Relaxed structures: TlBiS2

A uniaxial stress strained TlBiS2 along [11-20]. Positive strain is tensile. The atoms and the rest of the lattice relaxed, so that the only stress is the imposed one.

TlBiS2 (R-3m), relaxed in LDA (SIESTA):
{"group": "R-3m", "cell": {"a": 4.076, "c": 21.21}, "sites": [["Bi", "3a", 0, 0, 0], ["S", "6c", 0, 0, 0.2594], ["Tl", "3b", 0, 0, 0.5]]}

TlBiS2 (R-3m), -1.2% uniaxial strain along [11-20], relaxed in PBEsol (VASP):
{"group": "C2/m", "cell": {"a": 7.096, "b": 4.036, "c": 7.63, "beta": 107.62}, "sites": [["Bi", "2a", 0, 0, 0], ["S", "4i", 0.2388, 0.5, 0.2164], ["Tl", "2d", 0, 0.5, 0.5]]}

TlBiS2 (R-3m), -1.2% uniaxial strain along [11-20], relaxed in LDA (SIESTA):
{"group": "C2/m", "cell": {"a": 7.081, "b": 4.027, "c": 7.472, "beta": 107.96}, "sites": [["Bi", "2a", 0, 0, 0], ["S", "4i", 0.2406, 0.5, 0.222], ["Tl", "2d", 0, 0.5, 0.5]]}

TlBiS2 (R-3m), -2.4% uniaxial strain along [11-20], relaxed in PBEsol (VASP):
{"group": "C2/m", "cell": {"a": 7.118, "b": 3.987, "c": 7.648, "beta": 107.19}, "sites": [["Bi", "2a", 0, 0, 0], ["S", "4i", 0.2388, 0.5, 0.2165], ["Tl", "2d", 0, 0.5, 0.5]]}

TlBiS2 (R-3m), -2.4% uniaxial strain along [11-20], relaxed in LDA (SIESTA):
{"group": "C2/m", "cell": {"a": 7.101, "b": 3.978, "c": 7.494, "beta": 107.51}, "sites": [["Bi", "2a", 0, 0, 0], ["S", "4i", 0.2406, 0.5, 0.222], ["Tl", "2d", 0, 0.5, 0.5]]}

TlBiS2 (R-3m), -3.6% uniaxial strain along [11-20], relaxed in PBEsol (VASP):
{"group": "C2/m", "cell": {"a": 7.138, "b": 3.938, "c": 7.666, "beta": 106.75}, "sites": [["Bi", "2a", 0, 0, 0], ["S", "4i", 0.2388, 0.5, 0.2167], ["Tl", "2d", 0, 0.5, 0.5]]}

TlBiS2 (R-3m), -3.6% uniaxial strain along [11-20], relaxed in r2SCAN (VASP):
{"group": "C2/m", "cell": {"a": 7.202, "b": 3.973, "c": 7.846, "beta": 106.53}, "sites": [["Bi", "2a", 0, 0, 0], ["S", "4i", 0.237, 0.5, 0.2114], ["Tl", "2d", 0, 0.5, 0.5]]}

TlBiS2 (R-3m), -3.6% uniaxial strain along [11-20], relaxed in LDA (SIESTA):
{"group": "C2/m", "cell": {"a": 7.122, "b": 3.929, "c": 7.513, "beta": 107.06}, "sites": [["Bi", "2a", 0, 0, 0], ["S", "4i", 0.2406, 0.5, 0.2221], ["Tl", "2d", 0, 0.5, 0.5]]}

TlBiS2 (R-3m), -3.6% uniaxial strain along [11-20], other dimensions held, relaxed in PBEsol (VASP):
{"group": "C2/m", "cell": {"a": 7.075, "b": 3.938, "c": 7.61, "beta": 108.05}, "sites": [["Bi", "2a", 0, 0, 0], ["S", "4i", 0.2425, 0.5, 0.2191], ["Tl", "2d", 0, 0.5, 0.5]]}

TlBiS2 (R-3m), -3.6% uniaxial strain along [11-20], other dimensions held, relaxed in LDA (SIESTA):
{"group": "C2/m", "cell": {"a": 7.059, "b": 3.929, "c": 7.452, "beta": 108.41}, "sites": [["Bi", "2a", 0, 0, 0], ["S", "4i", 0.2442, 0.5, 0.2248], ["Tl", "2d", 0, 0.5, 0.5]]}
